Relaxed structures: LaAlO3

In LaAlO3, every Al atom was replaced by Fe or Co. Each began in the structure of LaAlO3, and the atoms and the lattice relaxed within its symmetry.

LaAlO3 (Imma), relaxed in BEEF-vdW (VASP):
{"group": "Imma", "cell": {"a": 5.411, "b": 7.642, "c": 5.429}, "sites": [["Al", "4a", 0, 0, 0], ["La", "4e", 0, 0.25, 0.4988], ["O", "4e", 0, 0.25, 0.9564], ["O", "8g", 0.25, 0.0224, 0.25]]}

LaAlO3 (Imma), relaxed in HISS (our DFT code):
{"group": "Imma", "cell": {"a": 5.331, "b": 7.533, "c": 5.348}, "sites": [["Al", "4a", 0, 0, 0], ["La", "4e", 0, 0.25, 0.4993], ["O", "4e", 0, 0.25, 0.9643], ["O", "8g", 0.25, 0.0182, 0.25]]}

LaFeO3 (Imma), spin-polarized, relaxed in BEEF-vdW (VASP):
{"group": "Imma", "cell": {"a": 5.516, "b": 7.827, "c": 5.599}, "sites": [["Fe", "4a", 0, 0, 0], ["La", "4e", 0, 0.25, 0.4943], ["O", "4e", 0, 0.25, 0.9264], ["O", "8g", 0.25, 0.0396, 0.25]]}

LaFeO3 (Imma), spin-polarized, relaxed in HISS (our DFT code) (doubtful):
{"group": "Imma", "cell": {"a": 5.518, "b": 7.833, "c": 5.581}, "sites": [["Fe", "4a", 0, 0, 0], ["La", "4e", 0, 0.25, 0.4909], ["O", "4e", 0, 0.25, 0.9147], ["O", "8g", 0.25, 0.0472, 0.25]]}

LaCoO3 (Imma), relaxed in PBEsol (our DFT code):
{"group": "Imma", "cell": {"a": 5.299, "b": 7.514, "c": 5.425}, "sites": [["Co", "4a", 0, 0, 0], ["La", "4e", 0, 0.25, 0.497], ["O", "4e", 0, 0.25, 0.9332], ["O", "8g", 0.25, 0.0375, 0.25]]}

LaCoO3 (Imma), relaxed in BEEF-vdW (VASP):
{"group": "Imma", "cell": {"a": 5.408, "b": 7.672, "c": 5.535}, "sites": [["Co", "4a", 0, 0, 0], ["La", "4e", 0, 0.25, 0.4957], ["O", "4e", 0, 0.25, 0.9261], ["O", "8g", 0.25, 0.042, 0.25]]}

LaCoO3 (Imma), relaxed in r2SCAN (our DFT code):
{"group": "Imma", "cell": {"a": 5.347, "b": 7.567, "c": 5.443}, "sites": [["Co", "4a", 0, 0, 0], ["La", "4e", 0, 0.25, 0.4972], ["O", "4e", 0, 0.25, 0.9363], ["O", "8g", 0.25, 0.0353, 0.25]]}

LaCoO3 (Imma), relaxed in HISS (our DFT code):
{"group": "Imma", "cell": {"a": 5.318, "b": 7.52, "c": 5.386}, "sites": [["Co", "4a", 0, 0, 0], ["La", "4e", 0, 0.25, 0.4979], ["O", "4e", 0, 0.25, 0.9444], ["O", "8g", 0.25, 0.0297, 0.25]]}

LaCoO3 (Imma), relaxed in HSE06 (our DFT code):
{"group": "Imma", "cell": {"a": 5.331, "b": 7.543, "c": 5.411}, "sites": [["Co", "4a", 0, 0, 0], ["La", "4e", 0, 0.25, 0.4969], ["O", "4e", 0, 0.25, 0.9385], ["O", "8g", 0.25, 0.0336, 0.25]]}

LaCoO3 (Imma), held on the lattice of LaAlO3, spin-polarized, relaxed in PBEsol (our DFT code):
{"group": "Imma", "cell": {"a": 5.339, "b": 7.54, "c": 5.363}, "sites": [["Co", "4a", 0, 0, 0], ["La", "4e", 0, 0.25, 0.4961], ["O", "4e", 0, 0.25, 0.9404], ["O", "8g", 0.25, 0.033, 0.25]]}

LaCoO3 (Imma), held on the lattice of LaAlO3, spin-polarized, relaxed in r2SCAN (our DFT code):
{"group": "Imma", "cell": {"a": 5.36, "b": 7.572, "c": 5.375}, "sites": [["Co", "4a", 0, 0, 0], ["La", "4e", 0, 0.25, 0.4986], ["O", "4e", 0, 0.25, 0.9422], ["O", "8g", 0.25, 0.0299, 0.25]]}

LaCoO3 (Imma), held on the lattice of LaAlO3, spin-polarized, relaxed in HISS (our DFT code) (doubtful):
{"group": "Imma", "cell": {"a": 5.331, "b": 7.533, "c": 5.348}, "sites": [["Co", "4a", 0, 0, 0], ["La", "4e", 0, 0.25, 0.4972], ["O", "4e", 0, 0.25, 0.947], ["O", "8g", 0.25, 0.0288, 0.25]]}

LaCoO3 (Imma), held on the lattice of LaAlO3, spin-polarized, relaxed in HSE06 (our DFT code) (doubtful):
{"group": "Imma", "cell": {"a": 5.345, "b": 7.552, "c": 5.366}, "sites": [["Co", "4a", 0, 0, 0], ["La", "4e", 0, 0.25, 0.4963], ["O", "4e", 0, 0.25, 0.9416], ["O", "8g", 0.25, 0.0323, 0.25]]}
